BaGaTaO5 (C2/c)

The starting structure is a calculated one from the Alexandria database (agm005065361).

Our DFT code relaxed the cell in HSE06, with our DFT code's soft PAW datasets, plane waves to 420 eV, Gaussian smearing of 0.02 eV. A copy was also relaxed with r2SCAN (our DFT code) and the machine-learned potential SevenNet-l3i5.

Computing times, on virtual CPUs of a shared AMD EPYC server
Method | k-points | One run
HSE06 (our DFT code) | 5×5×4 | 74 s on 4 CPUs
HSE06 (VASP) | 3×3×2 | not given
r2SCAN (our DFT code) | 5×5×4 | 1.9 min on 1 CPU
r2SCAN+D3(BJ) (our DFT code) | 5×5×4 | 2 min on 4 CPUs
MGGAC (VASP) | 5×5×4 | not given
HSE12 (our DFT code) | 3×3×2 | 82 s on 1 CPU
SevenNet-l3i5 | n/a | under 1 s on 1 CPU
One run is the wall time to compute the 16-atom cell from scratch, at fixed geometry with those k-points, plus any analysis of its bands, orbitals and charges, which differs between methods. Semilocal runs correct the energies, forces and stresses of HSE06 (VASP) and HSE12 (our DFT code) for a coarse k-mesh, and a single run's time leaves them out.

The crystal is monoclinic (C2/c). Its primitive cell in extended XYZ format, in Å:
16
Lattice="3.5576 -4.7234 0.0019 3.5576 4.7234 0.0019 -3.1358 0 6.8893" pbc="T T T"
O 1.206 -4.216 5.169
O 2.774 4.216 1.724
O 3.869 -2.862 0.681
O 0.11 2.862 6.212
O 1.678 -2.862 2.767
O 2.302 2.862 4.126
O 3.775 -0.624 2.779
O 0.204 0.624 4.114
O 1.772 -0.624 0.67
O 2.207 0.624 6.223
Ga 1.206 1.788 5.169
Ga 2.774 -1.788 1.724
Ba 1.206 -1.601 5.169
Ba 2.774 1.601 1.724
Ta -1.568 0 3.445
Ta 0 0 0

At 0 K, PBEsol in our DFT code finds almost no stiffness against one strain.

Band gap (eV): HSE06 gives 5.05, r2SCAN gives 3.96
Formation energy (eV/atom): HSE06 gives −2.764, r2SCAN gives −2.910, SevenNet-l3i5 gives −2.650
Volume per atom (Å³): HSE06 gives 14.47, r2SCAN gives 14.46, SevenNet-l3i5 gives 14.99
Harmonic-mean electron mass (m_e): r2SCAN gives 0.722
Harmonic-mean hole mass (m_e): r2SCAN gives 2.79
Highest TO phonon at Γ (cm⁻¹): SevenNet-l3i5 gives 853

In HSE06 the gap is indirect; the conduction edge is mainly Ta d.